Crystal record: Ti5NbCo6 (Immm)

The starting structure is a calculated one from the Alexandria database (agm006067908).

Method
The DFT code relaxed the cell in r2SCAN, with the DFT code's soft PAW datasets, plane waves to 500 eV, Gaussian smearing of 0.1 eV. A copy was also relaxed with the hybrid HSE06 and PBEsol.

Computing times, on virtual CPUs of a shared AMD EPYC server
Method | k-points | One run
r2SCAN | 7×7×7 | 93 s on 1 CPU
PBEsol | 7×7×7 | 75 s on 1 CPU
r2SCAN+rVV10 | 7×7×7 | 66 s on 1 CPU
HSE06 | 7×7×7 | 64 s on 12 CPUs
One run is the wall time to compute the 12-atom cell from scratch, at fixed geometry with those k-points, plus any analysis of its bands, orbitals and charges, which differs between methods.

The properties listed below are for a state with no moment on Co. HSE06 tends to make a metal's bands too wide and its moments too large, so a GGA is often nearer to measurement. The density of states is a broadened average over interpolated bands, and can be 20% or more from the value at the Fermi level itself.

Structure
The crystal is orthorhombic (Immm). Its primitive cell in fractional coordinates:
a, b, c = 4.045, 6.532, 7.014 Å; α, β, γ = 117.75°, 106.76°, 90°
Ti 0 0 0
Ti 0.6481 0.6481 0.2962
Ti 0.3519 0.3519 0.7038
Ti 0.3174 0.8174 0.6347
Ti 0.6826 0.1826 0.3653
Co 0.5 0.7898 0
Co 0.5 0.2102 0
Co 0.8319 0.0553 0.6637
Co 0.1681 0.9447 0.3363
Co 0.8319 0.6085 0.6637
Co 0.1681 0.3915 0.3363
Nb 0 0.5 0

Properties
Property | Method and value
Formation energy (eV/atom) | r2SCAN gives −0.246, HSE06 gives −0.091, PBEsol gives −0.369
Volume per atom (Å³) | r2SCAN gives 12.92, HSE06 gives 12.79, PBEsol gives 12.69
Bulk modulus (GPa) | r2SCAN gives 197, PBEsol gives 200
Density of states within 0.4 eV of E_F (states/eV per atom) | r2SCAN gives 0.82, HSE06 gives 0.47, PBEsol gives 0.92

It has no band gap in r2SCAN, and the states at the Fermi level are mainly Co d and Ti d. It has none in HSE06 either.

Stability
At 0 K, PBEsol finds no imaginary vibration at the zone centre.